Relaxed structures: Si2CGe

One point defect at a time was put into Si2CGe: Si vacancy (site 8 of 8); Ge-on-Si antisite (site 8 of 8). The perfect cell has 48 atoms. Its lattice was held, and the atoms relaxed.

Si2CGe (Cm), relaxed in r2SCAN:
{"group": "Cm", "cell": {"a": 5.991, "b": 3.459, "c": 23.55, "beta": 94.86}, "sites": [["C", "2a", 0.0006, 0, 0.0016], ["C", "2a", 0.2502, 0, 0.7509], ["C", "2a", 0.3688, 0, 0.1059], ["C", "2a", 0.3819, 0.5, 0.6465], ["Ge", "2a", 0.007, 0.5, 0.5219], ["Ge", "2a", 0.1257, 0.5, 0.8773], ["Ge", "2a", 0.1258, 0, 0.3768], ["Ge", "2a", 0.2443, 0.5, 0.2322], ["Si", "2a", 0.0275, 0, 0.082], ["Si", "2a", 0.0408, 0.5, 0.6231], ["Si", "2a", 0.1586, 0, 0.4768], ["Si", "2a", 0.1594, 0.5, 0.978], ["Si", "2a", 0.2772, 0, 0.8317], ["Si", "2a", 0.2774, 0.5, 0.3316], ["Si", "2a", 0.3957, 0, 0.1866], ["Si", "2a", 0.4089, 0.5, 0.7271]]}

Si2CGe (Cm), relaxed in PBEsol:
{"group": "Cm", "cell": {"a": 5.863, "b": 3.385, "c": 23.947, "beta": 94.68}, "sites": [["C", "2a", 0.1175, 0, 0.3515], ["C", "2a", 0.1321, 0.5, 0.8968], ["C", "2a", 0.2499, 0.5, 0.249], ["C", "2a", 0.4996, 0.5, 0.9991], ["Ge", "2a", 0.2558, 0, 0.7684], ["Ge", "2a", 0.3735, 0.5, 0.6217], ["Ge", "2a", 0.3737, 0, 0.1208], ["Ge", "2a", 0.4917, 0, 0.474], ["Si", "2a", 0.0909, 0, 0.272], ["Si", "2a", 0.1055, 0.5, 0.8176], ["Si", "2a", 0.2234, 0, 0.6711], ["Si", "2a", 0.2234, 0.5, 0.1699], ["Si", "2a", 0.3402, 0, 0.0211], ["Si", "2a", 0.3417, 0.5, 0.5237], ["Si", "2a", 0.4582, 0, 0.3738], ["Si", "2a", 0.4729, 0.5, 0.9195]]}

A neutral Si vacancy (site 8 of 8) in Si2CGe (Cm), 48-atom cell, relaxed in r2SCAN:
47
Lattice="0 5.9908 0 5.1882 2.9954 0 -1.7294 -0.9985 -23.4652" pbc="T T T"
Si -0.004 1.999 -21.64
Si 1.734 4.995 -21.639
Si 3.459 7.983 -21.64
C -0.013 3.986 -21.028
C 3.459 4.01 -21.027
C 1.743 6.982 -21.027
Si -0.012 3.987 -19.151
Si 3.461 4.008 -19.149
Si 1.743 6.984 -19.149
Ge 1.73 2.997 -18.076
Ge 0.002 5.99 -18.076
Ge 3.46 5.991 -18.036
Si -0.002 0 -15.734
Si 1.728 2.994 -15.734
Si 3.458 5.99 -15.705
Ge 0.005 1.993 -14.663
Ge 3.458 2.003 -14.663
Ge 1.721 4.988 -14.665
Si 0.003 1.997 -12.31
Si 3.46 1.999 -12.31
Si 1.726 4.99 -12.312
Ge 3.459 3.996 -11.255
Ge 1.731 6.988 -11.255
Ge -0.001 3.993 -11.248
Si -0.001 3.993 -8.864
Si 3.459 3.994 -8.874
Si 1.73 6.989 -8.874
C 0 0.014 -8.326
C 1.741 2.988 -8.326
C 3.446 5.984 -8.324
Si 0 0.001 -6.417
Si 1.731 2.994 -6.417
Si 3.457 5.99 -6.416
C 0 2.036 -5.866
C 1.695 4.972 -5.866
C 3.493 7.968 -5.866
Si 0.001 2.424 -3.969
Si 1.357 4.777 -3.969
Si 3.83 7.775 -3.969
Ge 3.458 3.995 -2.974
Ge 1.73 6.988 -2.974
Ge 0 3.994 -0.903
Si 1.73 0.998 -0.561
Si 3.459 3.994 -0.561
C 0 0.132 -0.02
C 1.844 2.93 -0.02
C 3.345 5.925 -0.02

A neutral Si vacancy (site 8 of 8) in Si2CGe (Cm), 48-atom cell, relaxed in PBEsol:
47
Lattice="0 5.8632 0 5.0777 2.9316 0 -1.6926 -0.9772 -23.8674" pbc="T T T"
Si -0.004 1.957 -22.081
Si 1.698 4.889 -22.081
Si 3.385 7.812 -22.081
C -0.008 3.904 -21.48
C 3.386 3.919 -21.476
C 1.702 6.836 -21.476
Si -0.015 3.9 -19.605
Si 3.386 3.928 -19.6
Si 1.709 6.832 -19.6
Ge 1.692 2.933 -18.415
Ge 0.001 5.862 -18.415
Ge 3.388 5.865 -18.367
Si -0.001 -0.001 -16.084
Si 1.691 2.931 -16.084
Si 3.381 5.861 -16.042
Ge 0.009 1.948 -14.874
Ge 3.384 1.966 -14.874
Ge 1.678 4.878 -14.87
Si 0 1.96 -12.523
Si 1.687 4.883 -12.52
Si 3.39 7.815 -12.523
Ge 1.692 0.978 -11.324
Ge -0.001 3.908 -11.307
Ge 3.386 3.908 -11.324
Si 1.693 0.977 -8.919
Si 0 3.909 -8.902
Si 3.385 3.909 -8.919
C 0 0.012 -8.387
C 1.703 2.926 -8.387
C 3.375 5.857 -8.387
Si 0 0.012 -6.465
Si 1.703 2.926 -6.465
Si 3.375 5.857 -6.465
C 0 1.983 -5.929
C 1.668 4.872 -5.929
C 3.41 7.803 -5.929
Si 0 2.405 -4.036
Si 1.302 4.661 -4.036
Si 3.775 7.593 -4.036
Ge 1.693 0.977 -3.009
Ge 3.385 3.909 -3.009
Ge 0.001 3.909 -0.963
Si 1.693 0.977 -0.603
Si 3.386 3.909 -0.603
C 0 0.103 -0.068
C 1.782 2.881 -0.068
C 3.298 5.813 -0.068
